Relaxed structures: HfPdNiAl

Films of HfPdNiAl were cut with (10-10) or (11-20) faces. Each has the bulk's composition, and bare surfaces. The in-plane lattice was held at the bulk's, and all atoms relaxed.

HfPdNiAl (P-3m1), relaxed in r2SCAN+rVV10:
{"group": "P-3m1", "cell": {"a": 4.141, "c": 8.299}, "sites": [["Al", "1a", 0, 0, 0], ["Al", "1b", 0, 0, 0.5], ["Hf", "2d", "1/3", "2/3", 0.7665], ["Ni", "2d", "1/3", "2/3", 0.0787], ["Pd", "2d", "1/3", "2/3", 0.4058]]}

The (10-10) surface of HfPdNiAl (P-3m1), 10.8 Å film, relaxed in r2SCAN:
24
Lattice="4.1519 0 0 0 8.3297 0 0 0 22.5765" pbc="T T F"
Pd 0 3.225 6.471
Ni 0 0.667 6.687
Hf 0 6.405 6.794
Al 2.076 4.105 7.495
Al 2.076 0.042 7.675
Hf 0 1.969 8.89
Pd 0 4.903 8.864
Ni 0 7.642 8.943
Ni 2.076 0.636 10.09
Pd 2.076 3.402 10.056
Hf 2.076 6.359 10.101
Al 0 0 11.288
Al 0 4.165 11.288
Hf 2.076 1.971 12.475
Pd 2.076 4.927 12.52
Ni 2.076 7.694 12.487
Ni 0 0.688 13.634
Pd 0 3.426 13.712
Hf 0 6.361 13.687
Al 2.076 8.288 14.902
Al 2.076 4.225 15.082
Hf 0 1.925 15.782
Ni 0 7.662 15.89
Pd 0 5.105 16.105

The (10-10) surface of HfPdNiAl (P-3m1), 10.8 Å film, relaxed in PBEsol:
24
Lattice="4.1467 0 0 0 8.2387 0 0 0 22.5765" pbc="T T F"
Pd 0 3.214 6.485
Ni 0 0.665 6.693
Hf 0 6.323 6.795
Al 2.073 4.049 7.517
Al 2.073 0.047 7.678
Hf 0 1.954 8.893
Pd 0 4.851 8.875
Ni 0 7.557 8.946
Ni 2.073 0.634 10.091
Pd 2.073 3.371 10.058
Hf 2.073 6.285 10.106
Al 0 0 11.288
Al 0 4.119 11.288
Hf 2.073 1.954 12.471
Pd 2.073 4.868 12.519
Ni 2.073 7.604 12.485
Ni 0 0.682 13.63
Pd 0 3.387 13.702
Hf 0 6.285 13.684
Al 2.073 8.192 14.899
Al 2.073 4.19 15.06
Hf 0 1.916 15.781
Ni 0 7.574 15.884
Pd 0 5.024 16.091

The (10-10) surface of HfPdNiAl (P-3m1), 10.8 Å film, relaxed in r2SCAN+rVV10:
24
Lattice="4.1412 0 0 0 8.2991 0 0 0 22.5765" pbc="T T F"
Pd 0 3.216 6.48
Ni 0 0.667 6.693
Hf 0 6.378 6.795
Al 2.071 4.09 7.503
Al 2.071 0.042 7.682
Hf 0 1.962 8.897
Pd 0 4.886 8.87
Ni 0 7.613 8.946
Ni 2.071 0.635 10.093
Pd 2.071 3.39 10.059
Hf 2.071 6.334 10.104
Al 0 0 11.288
Al 0 4.15 11.288
Hf 2.071 1.965 12.472
Pd 2.071 4.909 12.517
Ni 2.071 7.664 12.484
Ni 0 0.687 13.63
Pd 0 3.414 13.706
Hf 0 6.337 13.679
Al 2.071 8.257 14.894
Al 2.071 4.209 15.074
Hf 0 1.921 15.781
Ni 0 7.632 15.883
Pd 0 5.083 16.097

The (11-20) surface of HfPdNiAl (P-3m1), 10.4 Å film, relaxed in r2SCAN:
40
Lattice="8.3297 0 0 0 7.1913 0 0 0 21.2935" pbc="T T F"
Al 4.165 3.596 6.407
Pd 4.978 1.228 6.463
Al 0 3.596 6.546
Pd 3.352 5.964 6.463
Hf 1.915 1.18 6.685
Ni 7.675 1.185 6.669
Ni 0.655 6.007 6.669
Hf 6.414 6.011 6.685
Al 4.165 0 8.499
Hf 6.369 2.364 8.533
Hf 1.96 4.828 8.533
Al 0 0 8.648
Ni 0.668 2.411 8.615
Pd 3.392 2.413 8.554
Pd 4.937 4.778 8.554
Ni 7.662 4.781 8.615
Hf 1.957 1.185 10.647
Pd 4.939 1.187 10.647
Ni 7.675 1.215 10.647
Al 0 3.596 10.647
Al 4.165 3.596 10.647
Ni 0.655 5.976 10.647
Pd 3.391 6.004 10.647
Hf 6.373 6.007 10.647
Al 0 0 12.645
Ni 0.668 2.411 12.679
Pd 3.392 2.413 12.739
Pd 4.937 4.778 12.739
Ni 7.662 4.781 12.679
Al 4.165 0 12.794
Hf 6.369 2.364 12.76
Hf 1.96 4.828 12.76
Hf 1.915 1.18 14.608
Ni 7.675 1.185 14.625
Ni 0.655 6.007 14.625
Hf 6.414 6.011 14.608
Al 0 3.596 14.748
Pd 4.978 1.228 14.83
Pd 3.352 5.964 14.83
Al 4.165 3.596 14.887

The (11-20) surface of HfPdNiAl (P-3m1), 10.4 Å film, relaxed in PBEsol:
40
Lattice="8.2387 0 0 0 7.1823 0 0 0 21.2935" pbc="T T F"
Al 4.119 3.591 6.399
Pd 4.911 1.219 6.469
Al 0 3.591 6.542
Pd 3.328 5.963 6.469
Hf 1.912 1.174 6.679
Ni 7.586 1.18 6.675
Ni 0.653 6.003 6.675
Hf 6.327 6.008 6.679
Al 4.119 0 8.513
Hf 6.293 2.366 8.535
Hf 1.946 4.816 8.535
Ni 0.665 2.407 8.614
Pd 3.361 2.411 8.556
Pd 4.878 4.771 8.556
Ni 7.573 4.776 8.614
Al 0 0 8.653
Hf 1.945 1.189 10.647
Pd 4.883 1.187 10.647
Ni 7.586 1.215 10.647
Al 0 3.591 10.647
Al 4.119 3.591 10.647
Ni 0.653 5.967 10.647
Pd 3.356 5.995 10.647
Hf 6.294 5.993 10.647
Al 0 0 12.641
Ni 0.665 2.407 12.68
Pd 3.361 2.411 12.738
Pd 4.878 4.771 12.738
Ni 7.573 4.776 12.68
Al 4.119 0 12.78
Hf 6.293 2.366 12.759
Hf 1.946 4.816 12.759
Hf 1.912 1.174 14.615
Ni 7.586 1.18 14.619
Ni 0.653 6.003 14.619
Hf 6.327 6.008 14.615
Pd 4.911 1.219 14.824
Al 0 3.591 14.752
Pd 3.328 5.963 14.824
Al 4.119 3.591 14.895

The (11-20) surface of HfPdNiAl (P-3m1), 10.4 Å film, relaxed in r2SCAN+rVV10:
40
Lattice="8.2991 0 0 0 7.1728 0 0 0 21.2935" pbc="T T F"
Al 4.15 3.586 6.403
Pd 4.959 1.223 6.471
Al 0 3.586 6.546
Pd 3.34 5.949 6.471
Hf 1.913 1.178 6.686
Ni 7.644 1.182 6.675
Ni 0.655 5.991 6.675
Hf 6.386 5.995 6.686
Al 4.15 0 8.506
Hf 6.345 2.359 8.54
Hf 1.954 4.814 8.54
Ni 0.667 2.405 8.618
Pd 3.381 2.408 8.558
Pd 4.918 4.765 8.558
Ni 7.632 4.767 8.618
Al 0 0 8.651
Hf 1.953 1.184 10.647
Pd 4.921 1.185 10.647
Ni 7.645 1.212 10.647
Al 0 3.586 10.647
Al 4.15 3.586 10.647
Ni 0.654 5.961 10.647
Pd 3.378 5.988 10.647
Hf 6.347 5.989 10.647
Al 0 0 12.642
Ni 0.667 2.405 12.676
Pd 3.381 2.408 12.736
Pd 4.918 4.765 12.736
Ni 7.632 4.767 12.676
Al 4.15 0 12.787
Hf 6.345 2.359 12.754
Hf 1.954 4.814 12.754
Hf 1.913 1.178 14.607
Ni 7.644 1.182 14.619
Ni 0.655 5.991 14.619
Hf 6.386 5.995 14.607
Al 0 3.586 14.748
Pd 4.959 1.223 14.822
Pd 3.34 5.949 14.822
Al 4.15 3.586 14.891
